Relaxed structures: Pd4Zn3Al

In Pd4Zn3Al, every Zn atom was replaced by Ag or Cd. Each began in the structure of Pd4Zn3Al, and the atoms and the lattice relaxed within its symmetry.

Pd4Zn3Al (I4/mmm), relaxed in PBEsol (our DFT code):
{"group": "I4/mmm", "cell": {"a": 4.378, "c": 11.511}, "sites": [["Al", "2b", 0, 0, 0.5], ["Pd", "8g", 0, 0.5, 0.124], ["Zn", "2a", 0, 0, 0], ["Zn", "4e", 0, 0, 0.2485]]}

Pd4Zn3Al (I4/mmm), relaxed in N12 (VASP):
{"group": "I4/mmm", "cell": {"a": 4.406, "c": 11.54}, "sites": [["Al", "2b", 0, 0, 0.5], ["Pd", "8g", 0, 0.5, 0.1237], ["Zn", "2a", 0, 0, 0], ["Zn", "4e", 0, 0, 0.2491]]}

Pd4Zn3Al (I4/mmm), relaxed in r2SCAN+SOC (our DFT code):
{"group": "I4/mmm", "cell": {"a": 4.383, "c": 11.64}, "sites": [["Al", "2b", 0, 0, 0.5], ["Pd", "8g", 0, 0.5, 0.1238], ["Zn", "2a", 0, 0, 0], ["Zn", "4e", 0, 0, 0.2487]]}

Pd4Zn3Al (I4/mmm), relaxed in HSE06 (our DFT code):
{"group": "I4/mmm", "cell": {"a": 4.408, "c": 11.67}, "sites": [["Al", "2b", 0, 0, 0.5], ["Pd", "8g", 0, 0.5, 0.1232], ["Zn", "2a", 0, 0, 0], ["Zn", "4e", 0, 0, 0.2488]]}

Pd4Ag3Al (I4/mmm), relaxed in PBEsol (our DFT code):
{"group": "I4/mmm", "cell": {"a": 4.132, "c": 14.208}, "sites": [["Ag", "2a", 0, 0, 0], ["Ag", "4e", 0, 0, 0.2498], ["Al", "2b", 0, 0, 0.5], ["Pd", "8g", 0, 0.5, 0.1178]]}

Pd4Ag3Al (I4/mmm), relaxed in N12 (VASP):
{"group": "I4/mmm", "cell": {"a": 4.227, "c": 13.865}, "sites": [["Ag", "2a", 0, 0, 0], ["Ag", "4e", 0, 0, 0.2495], ["Al", "2b", 0, 0, 0.5], ["Pd", "8g", 0, 0.5, 0.1167]]}

Pd4Ag3Al (I4/mmm), relaxed in r2SCAN+SOC (our DFT code):
{"group": "I4/mmm", "cell": {"a": 4.226, "c": 13.936}, "sites": [["Ag", "2a", 0, 0, 0], ["Ag", "4e", 0, 0, 0.2497], ["Al", "2b", 0, 0, 0.5], ["Pd", "8g", 0, 0.5, 0.1165]]}

Pd4Ag3Al (I4/mmm), relaxed in HSE06 (our DFT code):
{"group": "I4/mmm", "cell": {"a": 4.229, "c": 14.06}, "sites": [["Ag", "2a", 0, 0, 0], ["Ag", "4e", 0, 0, 0.2496], ["Al", "2b", 0, 0, 0.5], ["Pd", "8g", 0, 0.5, 0.1158]]}

Pd4Cd3Al (I4/mmm), relaxed in PBEsol (our DFT code):
{"group": "I4/mmm", "cell": {"a": 4.213, "c": 14.34}, "sites": [["Al", "2b", 0, 0, 0.5], ["Cd", "2a", 0, 0, 0], ["Cd", "4e", 0, 0, 0.2493], ["Pd", "8g", 0, 0.5, 0.1171]]}

Pd4Cd3Al (I4/mmm), relaxed in N12 (VASP) (doubtful: it relaxed to a cell whose proportions differ from the given one's by over 8%):
{"group": "I4/mmm", "cell": {"a": 4.461, "c": 13.127}, "sites": [["Al", "2b", 0, 0, 0.5], ["Cd", "2a", 0, 0, 0], ["Cd", "4e", 0, 0, 0.2498], ["Pd", "8g", 0, 0.5, 0.1172]]}

Pd4Cd3Al (I4/mmm), relaxed in r2SCAN+SOC (our DFT code):
{"group": "I4/mmm", "cell": {"a": 4.281, "c": 14.196}, "sites": [["Al", "2b", 0, 0, 0.5], ["Cd", "2a", 0, 0, 0], ["Cd", "4e", 0, 0, 0.2496], ["Pd", "8g", 0, 0.5, 0.1166]]}

Pd4Ag3Al (I4/mmm), held on the lattice of Pd4Zn3Al, relaxed in r2SCAN (our DFT code):
{"group": "I4/mmm", "cell": {"a": 4.385, "c": 11.633}, "sites": [["Ag", "2a", 0, 0, 0], ["Ag", "4e", 0, 0, 0.2503], ["Al", "2b", 0, 0, 0.5], ["Pd", "8g", 0, 0.5, 0.1198]]}

Pd4Ag3Al (I4/mmm), held on the lattice of Pd4Zn3Al, relaxed in PBEsol (our DFT code):
{"group": "I4/mmm", "cell": {"a": 4.378, "c": 11.511}, "sites": [["Ag", "2a", 0, 0, 0], ["Ag", "4e", 0, 0, 0.2502], ["Al", "2b", 0, 0, 0.5], ["Pd", "8g", 0, 0.5, 0.1203]]}

Pd4Ag3Al (I4/mmm), held on the lattice of Pd4Zn3Al, relaxed in N12 (VASP):
{"group": "I4/mmm", "cell": {"a": 4.406, "c": 11.543}, "sites": [["Ag", "2a", 0, 0, 0], ["Ag", "4e", 0, 0, 0.2502], ["Al", "2b", 0, 0, 0.5], ["Pd", "8g", 0, 0.5, 0.1201]]}

Pd4Ag3Al (I4/mmm), held on the lattice of Pd4Zn3Al, relaxed in r2SCAN+SOC (our DFT code):
{"group": "I4/mmm", "cell": {"a": 4.385, "c": 11.632}, "sites": [["Ag", "2a", 0, 0, 0], ["Ag", "4e", 0, 0, 0.2503], ["Al", "2b", 0, 0, 0.5], ["Pd", "8g", 0, 0.5, 0.1198]]}

Pd4Ag3Al (I4/mmm), held on the lattice of Pd4Zn3Al, relaxed in HSE06 (our DFT code):
{"group": "I4/mmm", "cell": {"a": 4.407, "c": 11.671}, "sites": [["Ag", "2a", 0, 0, 0], ["Ag", "4e", 0, 0, 0.2502], ["Al", "2b", 0, 0, 0.5], ["Pd", "8g", 0, 0.5, 0.1195]]}
